Relaxed structures: In2Al3P5

Films of In2Al3P5 with (100) faces were cut to different thicknesses. Each has the bulk's composition, and bare surfaces. Indices refer to the conventional cell of the ordered crystal (C2). On the cubic axes of the simpler crystal in which Al and In aren't told apart, (100) is of the type {310}. The in-plane lattice was held at the bulk's, and all atoms relaxed.

The (100) surface of In2Al3P5 (C2), 4.4 Å film, relaxed in PBEsol:
10
Lattice="5.6288 0 0 0 8.8807 0 0 0 16.565" pbc="T T F"
In 4.947 0.951 5.615
P 0.559 5.015 6.469
P 4.424 3.551 6.751
Al 5.323 6.558 8.012
P 5.117 0.006 8.282
Al 2.372 4.447 8.282
Al 5.323 2.335 8.553
P 4.424 5.342 9.814
P 0.559 3.879 10.096
In 4.947 7.942 10.95

The (100) surface of In2Al3P5 (C2), 4.4 Å film, relaxed in r2SCAN:
10
Lattice="5.6459 0 0 0 8.9025 0 0 0 16.565" pbc="T T F"
In 4.962 0.954 5.57
P 0.551 5.047 6.482
P 4.435 3.543 6.766
Al 5.335 6.594 8.013
P 5.173 0.006 8.282
Al 2.372 4.458 8.282
Al 5.335 2.321 8.552
P 4.435 5.373 9.799
P 0.551 3.868 10.083
In 4.962 7.961 10.995

The (100) surface of In2Al3P5 (C2), 8.9 Å film, relaxed in PBEsol:
20
Lattice="5.6288 0 0 0 8.8807 0 0 0 21.0116" pbc="T T F"
In 3.964 0.62 6.58
P 0.683 4.723 6.863
P 4.644 3.293 7.464
Al 0.12 6.743 7.945
P 1.187 8.878 7.996
Al 2.625 4.392 8.324
Al 0.044 1.851 9.091
P 3.819 6.27 9.158
In 2.531 8.255 10.117
P 1.491 3.371 10.158
P 4.306 1.088 10.853
In 5.345 5.085 10.894
Al 2.858 2.608 11.921
P 1.004 7.07 11.853
Al 5.439 0.068 12.688
P 4.002 4.462 13.016
Al 2.934 6.597 13.066
P 1.829 1.167 13.547
P 3.498 8.618 14.148
In 1.15 3.84 14.432

The (100) surface of In2Al3P5 (C2), 13.3 Å film, relaxed in PBEsol:
30
Lattice="5.6288 0 0 0 8.8807 0 0 0 25.4582" pbc="T T F"
In 4.08 0.659 6.53
P 0.737 4.687 6.837
P 4.704 3.262 7.477
Al 0.168 6.736 7.878
P 1.159 0.02 7.999
Al 2.688 4.362 8.286
P 3.893 6.248 9.099
Al 0.011 1.832 9.196
In 2.598 8.206 10.024
P 1.522 3.394 10.113
In 5.526 5.243 10.867
P 4.232 1.018 10.974
Al 2.766 2.618 11.933
P 1.263 7.163 11.905
Al 5.506 0.013 12.729
P 4.009 4.453 12.729
Al 2.766 6.288 13.525
P 1.263 1.744 13.553
P 4.232 7.888 14.484
In 5.526 3.663 14.591
P 1.522 5.513 15.345
In 2.598 0.7 15.435
Al 0.011 7.074 16.263
P 3.893 2.658 16.36
Al 2.688 4.545 17.172
P 1.159 0.006 17.459
Al 0.168 2.17 17.58
P 4.704 5.644 17.981
P 0.737 4.22 18.621
In 4.08 8.247 18.928

The (100) surface of In2Al3P5 (C2), 17.8 Å film, relaxed in PBEsol:
40
Lattice="5.6288 0 0 0 8.8807 0 0 0 29.9047" pbc="T T F"
In 4.057 0.625 6.563
P 0.752 4.686 6.815
P 4.717 3.258 7.458
Al 0.199 6.735 7.869
P 1.209 0.009 8.027
Al 2.704 4.369 8.267
P 3.92 6.251 9.084
Al 0.041 1.834 9.174
P 1.53 3.411 10.094
In 2.637 8.189 10.062
In 5.52 5.248 10.876
P 4.278 1.027 10.964
Al 2.801 2.637 11.888
P 1.295 7.125 11.935
P 3.992 4.475 12.746
Al 5.556 8.877 12.707
P 1.341 1.728 13.504
Al 2.728 6.271 13.638
P 4.241 7.921 14.447
In 5.583 3.607 14.501
In 2.768 0.866 15.404
P 1.427 5.432 15.458
Al 5.543 7.082 16.266
P 4.155 2.745 16.401
Al 2.742 4.476 17.198
P 1.178 8.879 17.159
Al 5.616 1.835 18.016
P 4.11 6.229 17.97
P 1.464 3.446 18.941
In 2.706 8.106 19.029
P 4.344 1.062 19.811
In 5.452 5.164 19.843
Al 2.855 2.639 20.73
P 1.106 7.102 20.821
Al 5.518 0.104 21.638
P 4.023 4.464 21.878
Al 3.014 6.618 22.036
P 1.903 1.215 22.447
P 3.566 8.667 23.09
In 1.243 3.848 23.342
